Relaxed structures: TaMo2S6

Sheets with different numbers of (001) layers were taken from layered TaMo2S6, stacked as in the bulk. Indices refer to the conventional cell of the ordered crystal (Cm). On the hexagonal axes of the simpler crystal in which Mo and Ta aren't told apart, (001) is of the type {0001}. Each sheet stands free in vacuum, and its atoms and in-plane lattice relaxed.

TaMo2S6 (Cm), relaxed in rVV10:
{"group": "Cm", "cell": {"a": 17.049, "b": 3.28, "c": 6.36, "beta": 107.37}, "sites": [["Mo", "2a", 0.3349, 0, 0.0008], ["Mo", "2a", 0.4979, 0.5, 0.0007], ["S", "2a", 0.0253, 0.5, 0.7447], ["S", "2a", 0.0822, 0.5, 0.2562], ["S", "2a", 0.1952, 0, 0.7403], ["S", "2a", 0.2532, 0, 0.2606], ["S", "2a", 0.3602, 0.5, 0.7451], ["S", "2a", 0.4172, 0.5, 0.2564], ["Ta", "2a", 0.168, 0.5, 0.0011]]}

TaMo2S6 (Cm), relaxed in r2SCAN+D3(BJ)-ATM:
{"group": "Cm", "cell": {"a": 16.839, "b": 3.239, "c": 6.368, "beta": 107.1}, "sites": [["Mo", "2a", 0.0022, 0, 0.9994], ["Mo", "2a", 0.1652, 0.5, 0.9992], ["S", "2a", 0.0834, 0, 0.7481], ["S", "2a", 0.1393, 0, 0.2505], ["S", "2a", 0.2472, 0.5, 0.7438], ["S", "2a", 0.3041, 0.5, 0.2551], ["S", "2a", 0.4185, 0, 0.7484], ["S", "2a", 0.4742, 0, 0.2506], ["Ta", "2a", 0.3319, 0, 0.9989]]}

A sheet of TaMo2S6 (Cm), 1 layer, relaxed in r2SCAN+D3(BJ):
9
Lattice="8.575 -0.001 0 -0.6126 3.1839 0 0 0 16.1585" pbc="T T F"
S 3.709 0.714 6.523
S 0.577 1.762 6.548
S 6.119 2.828 6.547
Mo 5.537 1.065 8.078
Ta 2.475 2.127 8.078
Mo 7.925 3.176 8.078
S 3.709 0.714 9.634
S 0.577 1.762 9.608
S 6.119 2.828 9.609

A sheet of TaMo2S6 (Cm), 1 layer, relaxed in rVV10:
9
Lattice="8.6779 -0.0015 0 -0.6202 3.2232 0 0 0 16.1585" pbc="T T F"
S 3.753 0.722 6.5
S 0.585 1.784 6.525
S 6.193 2.863 6.525
Mo 5.604 1.078 8.078
Ta 2.502 2.153 8.078
Mo 8.021 3.215 8.078
S 0.585 1.784 9.632
S 6.193 2.863 9.632
S 3.753 0.722 9.656

A sheet of TaMo2S6 (Cm), 1 layer, relaxed in r2SCAN+D3(BJ)-ATM:
9
Lattice="8.5764 -0.001 0 -0.6127 3.1845 0 0 0 16.1585" pbc="T T F"
S 3.71 0.714 6.523
S 0.578 1.762 6.549
S 6.12 2.829 6.548
Mo 5.538 1.066 8.078
Ta 2.475 2.127 8.078
Mo 7.925 3.176 8.078
S 3.71 0.714 9.633
S 0.578 1.762 9.607
S 6.12 2.829 9.609

A sheet of TaMo2S6 (Cm), 2 layers, relaxed in r2SCAN+D3(BJ):
18
Lattice="8.5685 -0.0005 0 -0.612 3.1805 0 0 0 22.2317" pbc="T T F"
S 3.71 0.714 6.535
S 0.576 1.76 6.565
S 6.117 2.826 6.566
Mo 5.533 1.065 8.099
Ta 2.473 2.125 8.093
Mo 7.921 3.173 8.102
S 3.705 0.713 9.647
S 0.584 1.761 9.624
S 6.116 2.826 9.625
S 8.567 -0.001 12.604
S 5.546 1.067 12.583
S 2.422 2.115 12.607
Mo 1.802 0.347 14.128
Mo 7.373 1.419 14.13
Ta 4.313 2.479 14.133
S 0 0 15.665
S 5.549 1.068 15.694
S 2.417 2.114 15.665

A sheet of TaMo2S6 (Cm), 2 layers, relaxed in rVV10:
18
Lattice="8.6775 -0.001 0 -0.62 3.2221 0 0 0 22.2317" pbc="T T F"
S 3.755 0.722 6.491
S 0.583 1.783 6.52
S 6.194 2.862 6.522
Mo 5.603 1.078 8.077
Ta 2.501 2.152 8.071
Mo 8.021 3.214 8.08
S 3.749 0.721 9.649
S 0.591 1.784 9.627
S 6.193 2.862 9.627
S 0.001 0 12.602
S 5.616 1.081 12.582
S 2.455 2.143 12.604
Mo 1.828 0.352 14.15
Mo 7.469 1.437 14.152
Ta 4.367 2.511 14.156
S 0.002 0 15.709
S 5.62 1.081 15.739
S 2.45 2.142 15.71

A sheet of TaMo2S6 (Cm), 2 layers, relaxed in r2SCAN+D3(BJ)-ATM:
18
Lattice="8.5746 -0.0004 0 -0.6124 3.1827 0 0 0 22.2317" pbc="T T F"
S 3.713 0.714 6.512
S 0.577 1.761 6.541
S 6.122 2.828 6.542
Mo 5.538 1.066 8.074
Ta 2.475 2.126 8.069
Mo 7.927 3.175 8.076
S 3.708 0.713 9.622
S 0.584 1.763 9.6
S 6.121 2.828 9.6
S 8.573 -0.001 12.628
S 5.55 1.068 12.607
S 2.423 2.116 12.631
Mo 1.804 0.347 14.153
Mo 7.379 1.42 14.155
Ta 4.316 2.481 14.158
S 0 0 15.689
S 5.553 1.068 15.718
S 2.418 2.116 15.689
